Relaxed structures: FeTe

One point defect at a time was put into FeTe: Fe vacancy; Te vacancy. The perfect cell has 32 atoms. Its lattice was held, and the atoms relaxed.

A neutral Fe vacancy in FeTe (P4/nmm), 32-atom cell, spin-polarized, relaxed in rev-vdW-DF2 (VASP):
{"group": "I-42m", "cell": {"a": 10.235, "c": 12.911}, "sites": [["Fe", "2a", 0, 0, 0], ["Fe", "4c", 0, 0.5, 0], ["Fe", "8f", 0, 0.2511, 0], ["Fe", "8g", 0, 0.2526, 0.5], ["Fe", "8i", 0.2486, 0.2486, 0.9994], ["Te", "8i", 0.1211, 0.1211, 0.3655], ["Te", "8i", 0.1254, 0.1254, 0.8595], ["Te", "16j", 0.126, 0.3723, 0.6412]]}

A neutral Te vacancy in FeTe (P4/nmm), 32-atom cell, spin-polarized, relaxed in rev-vdW-DF2 (VASP):
{"group": "I4mm", "cell": {"a": 10.235, "c": 12.911}, "sites": [["Fe", "8c", 0.1198, 0.1198, 0.6317], ["Fe", "8c", 0.1274, 0.1274, 0.1186], ["Fe", "16e", 0.1233, 0.3735, 0.6252], ["Te", "2a", 0, 0, 0.9803], ["Te", "4b", 0, 0.5, 0.4829], ["Te", "8c", 0.2378, 0.2378, 0.4836], ["Te", "8d", 0, 0.2456, 0.2621], ["Te", "8d", 0, 0.2522, 0.7723]]}
